Crystal record: SrMg2Zn2O5 (C2/m)

SrMg2Zn2O5 was derived from SrCa4O5 (C2/m) by replacing Ca by Mg, then replacing 50% of the Mg by Zn in an ordered pattern.

How was it computed?
Structure relaxed by r2SCAN in the program VASP. Also run on that structure: the hybrid HSE06 (VASP). Relaxed separately: PBEsol (VASP) and the machine-learned potential MACE-MPA-0.

Computing times, on virtual CPUs of a shared Intel Xeon server
Method | k-points | One run
r2SCAN (VASP) | 8×8×8 | not given
r2SCAN (GPAW) | 8×8×8 | 38 min on 8 CPUs
PBEsol (VASP) | 8×8×8 | not given
revTPSS (VASP) | 8×8×8 | not given
SCAN+rVV10 (VASP) | 8×8×8 | not given
HSE06 (VASP) | 5×5×5 | not given
MACE-MPA-0 | n/a | under 1 s on 1 CPU
One run is the wall time to compute the 10-atom cell from scratch, at fixed geometry with those k-points, plus any analysis of its bands, orbitals and charges, which differs between methods.

Where are the atoms?
The crystal is monoclinic (C2/m). Its primitive cell in extended XYZ format, in Å:
10
Lattice="-3.0797 0 0 1.5398 4.9972 -0.0197 1.5398 1.5146 -7.3732" pbc="T T T"
O 1.54 3.256 -3.696
O 0 5.559 -4.978
O 0 0.952 -2.415
O 0 2.987 -6.2
O 0 3.525 -1.193
Zn -1.54 2.382 -1.844
Zn 1.54 4.13 -5.548
Mg 0 4.608 -3.038
Mg 0 1.904 -4.355
Sr 0 0 0

Sr has 6 O at 2.43 to 2.60 Å; Mg has 6 O at 2.13 to 2.16 Å; Zn has 5 O at 2.03 to 2.18 Å.

What does the calculation predict?
Property | r2SCAN | HSE06 | PBEsol | MACE-MPA-0
Band gap (eV) | 2.63 | 3.67 | 2.01 | n/a
Formation energy (eV/atom) | −2.350 | n/a | −2.174 | −2.209
Volume per atom (Å³) | 11.34 | n/a | 11.29 | 11.79
Bulk modulus (GPa) | n/a | n/a | n/a | 95
Harmonic-mean electron mass (m_e) | 0.333 | n/a | 0.294 | n/a

In r2SCAN the gap is indirect; the valence edge is mainly O p and Zn d; the conduction edge is mainly Zn s and O s.

What is known of its stability?
At 0 K, MACE-MPA-0 finds no imaginary vibration in a supercell of 80 atoms.